Crystal record: Ti2V2Pt4Al7 (I4/mmm)

The starting structure is that of Co4Ti4Si7 (I4/mmm), with the Ti on one of its sites replaced by V, Co replaced by Pt, and Si replaced by Al.

Method
VASP relaxed the atoms and the lattice in PBE, with PBE PAW potentials (Al, Ti_pv, V_pv, Pt), a 520 eV cutoff, Gaussian smearing of 0.1 eV and 5×5×5 k-points along the computed cell's own vectors. The spins are collinear and spin–orbit coupling is left out, so no moment has an orbital part. An atom's moment is the part within a sphere round it, so the atoms' moments needn't add up to the cell's. In a test, such moments on V to Ni lay typically 0.2 to 0.4 μB from measured ordered moments. In a test, a search of spin orders like the one below ended with antiparallel spins for three in four known antiferromagnets, and with parallel ones for seven in eight ferromagnets.

Computing times, on virtual CPUs of a shared Intel Xeon server
Method | k-points | Work | Runs | Total CPU time
PBE (VASP) | 5×5×5 | 1 cell of 30 atoms, relaxed | 4 | 6.2 h
A total includes any relaxation, mostly from another method's geometry, and further runs for band edges, spin states, other properties or references, whose cells and meshes can differ.

A machine-learned potential finds that the relaxed structure, once disturbed, distorts and gains about 19 meV per atom or more. The PBE formation energy is against the pure elements, each relaxed by the same method, and has no fitted corrections. In a test on known compounds, such values lay typically 0.05 eV per atom from measured enthalpies, and over 0.18 in one case of ten. It doesn't show whether the crystal is stable against other compounds.

Structure
The crystal is tetragonal (I4/mmm). Its 30-atom cell in POSCAR format:
Ti2V2Pt4Al7
1.0
0 0 -5.3129
6.7261 -6.7261 -2.6564
-6.7261 -6.7261 2.6564
Al Ti V Pt
14 4 4 8
Direct
0.6961 0 0.3922
0.3039 0 0.6078
0.6961 0.6078 0
0.3039 0.3922 0
0.7161 0.2839 0.7161
0.2839 0.7161 0.2839
0 0.2839 0.2839
0 0.7161 0.7161
0.097 0.403 0.597
0.903 0.597 0.403
0.5 0.403 0.403
0.5 0.597 0.597
0.2473 0 0
0.7527 0 0
0.3149 0.1851 0.8149
0.6851 0.8149 0.1851
0.5 0.1851 0.1851
0.5 0.8149 0.8149
0.8715 0 0.743
0.1285 0 0.257
0.8715 0.257 0
0.1285 0.743 0
0.0968 0.5 0.1935
0.4032 0.5 0.8065
0.0968 0.8065 0.5
0.4032 0.1935 0.5
0.5968 0.8065 0.5
0.9032 0.1935 0.5
0.5968 0.5 0.1935
0.9032 0.5 0.8065

Spin moments in μB, in the same order of atoms:
PBE: −0.01 −0.01 −0.01 −0.01 −0.01 −0.01 −0.01 −0.01 0.01 0.01 0.01 0.01 −0.03 −0.03 −0.49 −0.49 −0.49 −0.49 1.65 1.65 1.65 1.65 0.02 0.02 0.02 0.02 0.02 0.02 0.02 0.02

Results
Net spin moment of the 30-atom cell: PBE gives 5.35 μB
Formation energy: PBE gives −0.563 eV/atom
Volume: PBE gives 16.02 Å³ per atom

In PBE the state given has antiparallel spins that don't cancel, and no gap or one of under 0.1 eV. Its spins started with sizes of 2.5 μB on V. The crystal was first relaxed from a start with parallel spins, and two other patterns of signs were then tried at that geometry. The first state is the one given. The nearest other had antiparallel spins that cancel, and lay 18 meV per atom of V above it. An order that wasn't tried may lie lower. The relaxation kept the symmetry of the atoms and their starting spins. Any distortions of under 0.02 Å were then averaged out.